Relaxed structures: SrAl2ZrO6

Hydrostatic pressure was applied to SrAl2ZrO6. The atoms and the lattice relaxed at each pressure.

SrAl2ZrO6 (R32), at 4 GPa, relaxed in PBEsol (GPAW):
{"group": "R32", "cell": {"a": 5.238, "c": 12.657}, "sites": [["Al", "6c", 0, 0, 0.2477], ["O", "9d", 0, 0.3921, 0], ["O", "9e", 0, 0.5521, 0.5], ["Sr", "3b", 0, 0, 0.5], ["Zr", "3a", 0, 0, 0]]}

SrAl2ZrO6 (R32), at 8 GPa, relaxed in PBEsol (GPAW):
{"group": "R32", "cell": {"a": 5.21, "c": 12.555}, "sites": [["Al", "6c", 0, 0, 0.248], ["O", "9d", 0, 0.3937, 0], ["O", "9e", 0, 0.5518, 0.5], ["Sr", "3b", 0, 0, 0.5], ["Zr", "3a", 0, 0, 0]]}

SrAl2ZrO6 (R32), at 16 GPa, relaxed in PBEsol (GPAW):
{"group": "R32", "cell": {"a": 5.16, "c": 12.379}, "sites": [["Al", "6c", 0, 0, 0.2486], ["O", "9d", 0, 0.3962, 0], ["O", "9e", 0, 0.5512, 0.5], ["Sr", "3b", 0, 0, 0.5], ["Zr", "3a", 0, 0, 0]]}
